IrGaAl2 (Cmcm)

This crystal was built from CoGaAl2 (Cmcm) by replacing Co by Ir.

We optimised the atoms and lattice with plane-wave r2SCAN, keeping the symmetry. For comparison we relaxed it with the hybrid HSE06.

Computing times, on virtual CPUs of a shared AMD EPYC server
Method | k-points | One run
r2SCAN | 14×14×5 | 1.8 min on 1 CPU
r2SCAN+rVV10 | 14×14×5 | 58 s on 1 CPU
HISS | 11×11×4 | 55 s on 8 CPUs
HSE06 | 11×11×4 | 58 s on 8 CPUs
One run is the wall time to compute the 8-atom cell from scratch, at fixed geometry with those k-points, plus any analysis of its bands, orbitals and charges, which differs between methods.

The resistivity is only the part that phonons cause in a perfect, ordered crystal, by the Boltzmann equation with harmonic phonons and no thermal expansion. In tests, half of 74 compounds measured 1.1 to 2 times r2SCAN's value, or 1.2 to 2.1 times PBEsol's, in part from their defects. A quarter measured more, carbides often several times as much, and a few about a third less than was computed. Spin-orbit coupling is left out, and can matter with Ir: in tests with Ta, W, Re, Ir and Pt, leaving it out put the resistivity 4 to 36% low. The mean over directions is the inverse of the mean conductivity, and is near a polycrystal's value. HSE06 tends to make a metal's bands too wide and its moments too large, so a GGA is often nearer to measurement.

data_IrGaAl2
_symmetry_space_group_name_H-M 'Cmcm'
_symmetry_Int_Tables_number 63
_cell_length_a 3.052
_cell_length_b 9.426
_cell_length_c 8.461
_cell_angle_alpha 90
_cell_angle_beta 90
_cell_angle_gamma 90
loop_
_atom_site_label
_atom_site_fract_x
_atom_site_fract_y
_atom_site_fract_z
Al1 0 0.3648 0.0336
Ir1 0 0.2371 0.75
Ga1 0 0.0392 0.25

Property | Method and value
Formation energy (eV/atom) | r2SCAN gives −0.549, HSE06 gives −0.650
Volume per atom (Å³) | r2SCAN gives 15.22, HSE06 gives 15.24
Resistivity from phonons at 300 K (mean over directions), in μΩ cm | r2SCAN gives 33.3

It has no band gap in r2SCAN, and the states at the Fermi level are mainly Ir d and Al p. It has none in HISS or HSE06 either. The machine-learned potential SevenNet-l3i5 has no result, as it relaxes the crystal to another structure.

At 0 K, r2SCAN finds no imaginary vibration in a supercell of 400 atoms.